Crystal record: W2RuCo (Pmm2)

This crystal was derived from W2RuRh (Pmm2; itself made from MoRu by substitution) by replacing Rh by Co.

How was it computed?
Structure relaxed by r2SCAN in the program VASP. Relaxed separately: PBEsol (VASP) and the machine-learned potential PET-OMat-S.

Computing times, on virtual CPUs of a shared Intel Xeon server
Method | k-points | One run
r2SCAN (VASP) | 13×8×8 | not given
r2SCAN (GPAW) | 13×8×8 | 2.1 min on 8 CPUs
PBEsol (VASP) | 13×8×8 | not given
rSCAN (VASP) | 13×8×8 | not given
PET-OMat-S | n/a | under 1 s on 1 CPU
One run is the wall time to compute the 4-atom cell from scratch, at fixed geometry with those k-points, plus any analysis of its bands, orbitals and charges, which differs between methods.

The properties listed below are for a state with no moment on Co. The density of states is a broadened average over interpolated bands, and can be 20% or more from the value at the Fermi level itself.

Where are the atoms?
{"space_group": "Pmm2 (No. 25)", "abc_angstrom": [2.762, 4.347, 4.678], "angles": [90, 90, 90], "sites": [["Ru", "1d", 0.5, 0.5, 0.1652], ["Co", "1b", 0, 0.5, 0.6711], ["W", "1c", 0.5, 0, 0.8283], ["W", "1a", 0, 0, 0.3355]]}

What does the calculation predict?
Property | Method and value
Formation energy (eV/atom) | r2SCAN gives 0.280, PBEsol gives 0.162, PET-OMat-S gives 0.175
Volume per atom (Å³) | r2SCAN gives 14.04, PBEsol gives 13.83, PET-OMat-S gives 14.32
Bulk modulus (GPa) | PET-OMat-S gives 260
Density of states within 0.4 eV of E_F (states/eV per atom) | r2SCAN gives 0.94, PBEsol gives 0.97

It has no band gap in r2SCAN, and the states at the Fermi level are mainly Co d, W d and Ru d.

What is known of its stability?
At 0 K, PET-OMat-S finds no imaginary vibration in a supercell of 64 atoms. In r2SCAN it is unstable against its elements.